Relaxed structures: GeS

Shear strain was applied to GeS between [010] and [100]. The strain is the decrease of the right angle between them, in hundredths of a radian. Only the atoms relaxed in the strained cells.

GeS (Pnma), relaxed in rVV10 (VASP):
{"group": "Pnma", "cell": {"a": 10.774, "b": 3.733, "c": 4.389}, "sites": [["Ge", "4c", 0.1246, 0.25, 0.136], ["S", "4c", 0.1502, 0.75, 0.5069]]}

GeS (Pnma), relaxed in BEEF-vdW (VASP):
{"group": "Pnma", "cell": {"a": 11.089, "b": 3.668, "c": 4.576}, "sites": [["Ge", "4c", 0.13, 0.25, 0.1448], ["S", "4c", 0.1555, 0.75, 0.4994]]}

GeS (Pnma), relaxed in optB88-vdW (CP2K):
{"group": "Pnma", "cell": {"a": 10.809, "b": 3.723, "c": 4.401}, "sites": [["Ge", "4c", 0.1248, 0.25, 0.1405], ["S", "4c", 0.1505, 0.75, 0.5114]]}

GeS (Pnma), +1.5% shear strain between [010] and [100], relaxed in r2SCAN+rVV10 (our DFT code):
{"group": "P2_1/c", "cell": {"a": 3.607, "b": 4.421, "c": 10.576, "beta": 90.86}, "sites": [["Ge", "4e", 0.2543, 0.1299, 0.8754], ["S", "4e", 0.2475, 0.5098, 0.1524]]}

GeS (Pnma), +1.5% shear strain between [010] and [100], relaxed in rVV10 (VASP):
{"group": "P2_1/c", "cell": {"a": 3.731, "b": 4.396, "c": 10.772, "beta": 90.86}, "sites": [["Ge", "4e", 0.2544, 0.1366, 0.8754], ["S", "4e", 0.2468, 0.0069, 0.6502]]}

GeS (Pnma), +1.5% shear strain between [010] and [100], relaxed in BEEF-vdW (VASP):
{"group": "P2_1/c", "cell": {"a": 3.667, "b": 4.576, "c": 11.092, "beta": 90.86}, "sites": [["Ge", "4e", 0.2542, 0.145, 0.87], ["S", "4e", 0.2468, 0.5004, 0.1555]]}

GeS (Pnma), +1.5% shear strain between [010] and [100], relaxed in optB88-vdW (CP2K):
{"group": "P2_1/c", "cell": {"a": 3.722, "b": 4.401, "c": 10.812, "beta": 90.86}, "sites": [["Ge", "4e", 0.2541, 0.1406, 0.8751], ["S", "4e", 0.2469, 0.0116, 0.6505]]}

GeS (Pnma), +3% shear strain between [010] and [100], relaxed in r2SCAN+rVV10 (our DFT code):
{"group": "P2_1/c", "cell": {"a": 3.607, "b": 4.421, "c": 10.577, "beta": 91.72}, "sites": [["Ge", "4e", 0.2582, 0.1302, 0.8753], ["S", "4e", 0.2449, 0.5093, 0.1523]]}

GeS (Pnma), +3% shear strain between [010] and [100], relaxed in rVV10 (VASP):
{"group": "P2_1/c", "cell": {"a": 3.731, "b": 4.396, "c": 10.773, "beta": 91.72}, "sites": [["Ge", "4e", 0.2588, 0.137, 0.8754], ["S", "4e", 0.2437, 0.0074, 0.6502]]}

GeS (Pnma), +3% shear strain between [010] and [100], relaxed in BEEF-vdW (VASP):
{"group": "P2_1/c", "cell": {"a": 3.668, "b": 4.576, "c": 11.093, "beta": 91.72}, "sites": [["Ge", "4e", 0.2586, 0.1457, 0.8699], ["S", "4e", 0.2436, 0.0003, 0.6555]]}

GeS (Pnma), +3% shear strain between [010] and [100], relaxed in optB88-vdW (CP2K):
{"group": "P2_1/c", "cell": {"a": 3.723, "b": 4.401, "c": 10.813, "beta": 91.72}, "sites": [["Ge", "4e", 0.2583, 0.1412, 0.8751], ["S", "4e", 0.2438, 0.0123, 0.6504]]}

GeS (Pnma), +4.5% shear strain between [010] and [100], relaxed in r2SCAN+rVV10 (our DFT code):
{"group": "P2_1/c", "cell": {"a": 3.608, "b": 4.421, "c": 10.578, "beta": 92.58}, "sites": [["Ge", "4e", 0.2619, 0.1309, 0.8752], ["S", "4e", 0.2422, 0.5085, 0.1522]]}

GeS (Pnma), +4.5% shear strain between [010] and [100], relaxed in rVV10 (VASP):
{"group": "P2_1/c", "cell": {"a": 3.732, "b": 4.396, "c": 10.774, "beta": 92.58}, "sites": [["Ge", "4e", 0.263, 0.1373, 0.8752], ["S", "4e", 0.2407, 0.008, 0.65]]}

GeS (Pnma), +4.5% shear strain between [010] and [100], relaxed in LDA (GPAW) (doubtful: it relaxed to a cell whose proportions differ from the given one's by over 8%):
{"group": "P2_1/c", "cell": {"a": 3.646, "b": 4.065, "c": 10.176, "beta": 92.58}, "sites": [["Ge", "4e", 0.2611, 0.1179, 0.8814], ["S", "4e", 0.2426, 0.0099, 0.6462]]}

GeS (Pnma), +4.5% shear strain between [010] and [100], relaxed in BEEF-vdW (VASP):
{"group": "P2_1/c", "cell": {"a": 3.668, "b": 4.576, "c": 11.095, "beta": 92.58}, "sites": [["Ge", "4e", 0.2635, 0.1464, 0.8699], ["S", "4e", 0.2401, 0.0011, 0.6554]]}

GeS (Pnma), +4.5% shear strain between [010] and [100], relaxed in optB88-vdW (CP2K):
{"group": "P2_1/c", "cell": {"a": 3.723, "b": 4.401, "c": 10.814, "beta": 92.58}, "sites": [["Ge", "4e", 0.2626, 0.1421, 0.875], ["S", "4e", 0.2406, 0.0134, 0.6503]]}
